Relaxed structures: Al2NP

One point defect at a time was put into Al2NP: N interstitial; O interstitial; H interstitial. The perfect cell has 32 atoms. Its lattice was held, and the atoms relaxed.

A neutral N interstitial in Al2NP (Pmn21), 32-atom cell, relaxed in r2SCAN:
33
Lattice="0 6.1776 5.5373 0 -6.1776 5.5373 6.8563 0 5.5373" pbc="T T T"
Al 1.77 -0.349 2.578
N 0.097 0.255 3.385
N 3.419 0.451 3.393
Al 0.023 0.264 5.331
Al 3.437 0.27 5.356
Al 1.763 -2.297 5.743
Al 1.653 3.881 5.743
P 0.021 -3.706 6.173
N 1.717 -0.443 6.154
P 3.395 2.471 6.173
P 3.431 -3.762 6.266
N 5.136 -0.328 6.266
Al 1.647 -0.35 8.115
Al 5.136 -0.273 8.193
Al 3.458 2.065 8.448
Al 6.815 2.065 8.448
Al 3.337 -3.867 8.572
Al 0.08 2.31 8.572
N 3.32 0.255 8.923
P 1.494 -2.503 8.992
P 5.136 -2.478 8.968
N 5.136 2.408 8.959
P 1.922 3.675 8.992
P 5.138 4.043 9.28
Al 6.836 -5.907 10.893
Al 3.393 0.264 10.868
Al 5.136 -2.282 11.284
Al 5.136 3.958 11.56
N 1.699 -0.443 11.692
N 5.136 -0.421 11.661
P 6.841 2.415 11.804
Al 5.136 -0.175 13.597
N 6.853 0.451 14.468

A neutral N interstitial in Al2NP (Pmn21), 32-atom cell, relaxed in PBEsol:
33
Lattice="0 6.1959 5.4998 0 -6.1959 5.4998 6.8417 0 5.4998" pbc="T T T"
Al 1.772 -0.334 2.548
N 0.098 0.252 3.35
N 3.415 0.444 3.364
Al 3.435 0.236 5.308
Al 0.024 0.256 5.285
Al 1.77 -2.302 5.725
Al 1.639 3.893 5.725
P 0.023 -3.731 6.097
N 1.715 -0.438 6.103
P 3.386 2.465 6.097
P 3.425 -3.795 6.235
N 5.125 -0.317 6.22
Al 1.637 -0.334 8.048
Al 5.125 -0.242 8.139
Al 3.446 2.073 8.384
Al 6.804 2.072 8.384
Al 3.318 -3.877 8.557
Al 0.091 2.319 8.557
P 1.468 -2.489 8.925
P 5.125 -2.467 8.883
N 3.311 0.252 8.85
N 5.125 2.412 8.927
P 1.94 3.706 8.925
P 5.127 4.061 9.238
Al 6.816 -5.96 10.808
Al 3.385 0.257 10.785
Al 5.125 -2.283 11.214
Al 5.125 3.967 11.538
N 1.694 -0.438 11.603
N 5.125 -0.416 11.57
P 6.825 2.401 11.735
Al 5.125 -0.162 13.498
N 6.835 0.444 14.363

A neutral O interstitial in Al2NP (Pmn21), 32-atom cell, relaxed in r2SCAN:
33
Lattice="0 6.1776 5.5373 0 -6.1776 5.5373 6.8563 0 5.5373" pbc="T T T"
Al 1.769 -0.32 2.571
Al 0.095 2.131 2.955
N 0.071 0.313 3.376
N 3.447 0.445 3.404
Al 0.01 0.293 5.318
Al 3.433 0.269 5.362
Al 1.71 -2.301 5.777
Al 1.718 3.877 5.777
N 1.697 -0.433 6.157
N 5.142 -0.443 6.18
P 3.438 2.437 6.221
P 3.404 -3.735 6.289
P 0.024 2.442 6.289
Al 1.659 -0.32 8.108
Al 5.142 -0.35 8.159
Al 3.333 2.131 8.493
Al 3.409 -3.841 8.606
Al 0.019 2.337 8.606
N 3.357 0.313 8.914
P 1.635 -2.454 9.016
P 1.794 3.723 9.016
P 5.142 -2.459 9.161
P 5.142 3.283 9.204
Al 6.852 -5.909 10.899
Al 3.418 0.293 10.856
Al 5.142 3.863 11.455
Al 5.142 -2.19 11.602
N 5.142 -0.255 11.583
N 1.731 -0.433 11.694
P 6.847 -3.741 11.759
O 5.142 -1.8 13.497
Al 5.142 -0.042 13.552
N 6.838 0.445 14.478

A neutral O interstitial in Al2NP (Pmn21), 32-atom cell, relaxed in PBEsol:
33
Lattice="0 6.1959 5.4998 0 -6.1959 5.4998 6.8417 0 5.4998" pbc="T T T"
Al 1.77 -0.3 2.542
Al 0.091 2.142 2.939
N 0.069 0.31 3.338
N 3.437 0.441 3.376
Al 3.426 0.247 5.319
Al 0.014 0.277 5.269
Al 1.71 -2.308 5.758
Al 1.711 3.887 5.758
N 1.695 -0.429 6.103
N 5.131 -0.436 6.135
P 3.393 -3.771 6.246
P 0.028 2.424 6.246
P 3.437 2.435 6.154
Al 1.651 -0.3 8.042
Al 5.131 -0.322 8.098
Al 3.33 2.142 8.439
Al 3.392 -3.854 8.578
Al 0.029 2.342 8.578
N 3.352 0.31 8.838
P 1.621 -2.441 8.945
P 1.8 3.755 8.945
P 5.131 -2.451 9.079
P 5.131 3.299 9.181
Al 6.836 -5.949 10.819
Al 3.407 0.277 10.769
Al 5.131 -2.193 11.528
N 5.131 -0.258 11.495
Al 5.131 3.871 11.454
N 1.726 -0.429 11.603
P 6.825 -3.761 11.654
O 5.131 -1.805 13.418
Al 5.131 -0.03 13.453
N 6.826 0.441 14.376

A neutral H interstitial in Al2NP (Pmn21), 32-atom cell, spin-polarized, relaxed in r2SCAN:
33
Lattice="0 6.1776 5.5373 0 -6.1776 5.5373 6.8563 0 5.5373" pbc="T T T"
Al 1.745 -0.299 2.677
N 0.113 0.359 3.51
N 3.44 0.449 3.459
Al 0.042 0.284 5.424
Al 3.444 0.292 5.411
Al 1.758 -2.257 5.8
Al 1.67 3.921 5.8
P 0.027 -3.689 6.24
N 1.736 -0.412 6.241
N 5.142 -0.418 6.199
P 3.401 2.489 6.24
P 3.439 -3.73 6.333
H 5.142 1.474 7.896
Al 1.683 -0.299 8.214
Al 5.142 -0.173 8.167
Al 3.584 2.164 8.515
Al 6.7 2.164 8.515
Al 3.403 -3.859 8.644
Al 0.025 2.319 8.644
P 1.579 -2.495 9.041
P 5.142 -2.386 9.049
N 3.315 0.359 9.047
P 1.849 3.683 9.041
P 5.142 3.814 9.079
Al 6.841 -5.885 10.948
Al 3.386 0.284 10.961
Al 5.142 -2.241 11.355
Al 5.142 3.91 11.373
N 1.692 -0.412 11.778
N 5.142 -0.391 11.767
P 6.846 2.448 11.87
Al 5.142 -0.218 13.719
N 6.844 0.449 14.533

A neutral H interstitial in Al2NP (Pmn21), 32-atom cell, spin-polarized, relaxed in PBEsol:
33
Lattice="0 6.1959 5.4998 0 -6.1959 5.4998 6.8417 0 5.4998" pbc="T T T"
Al 1.743 -0.286 2.65
N 3.43 0.444 3.432
N 0.102 0.351 3.474
Al 0.036 0.27 5.382
Al 3.436 0.271 5.371
Al 1.76 -2.263 5.778
Al 1.661 3.933 5.778
P 0.032 -3.714 6.182
N 1.731 -0.407 6.193
N 5.131 -0.419 6.155
P 3.389 2.482 6.182
P 3.432 -3.758 6.297
H 5.131 1.505 7.789
Al 5.131 -0.163 8.11
Al 1.678 -0.286 8.15
Al 3.576 2.172 8.471
Al 6.687 2.172 8.471
Al 3.394 -3.868 8.626
Al 0.027 2.328 8.626
P 1.565 -2.49 8.969
P 5.131 -2.379 8.986
N 3.319 0.351 8.973
P 1.856 3.706 8.969
P 5.131 3.839 9.005
Al 6.827 -5.925 10.871
Al 3.385 0.27 10.882
Al 5.131 -2.248 11.309
Al 5.131 3.916 11.316
N 1.69 -0.407 11.693
N 5.131 -0.383 11.682
P 6.83 2.438 11.797
Al 5.131 -0.197 13.622
N 6.833 0.444 14.431
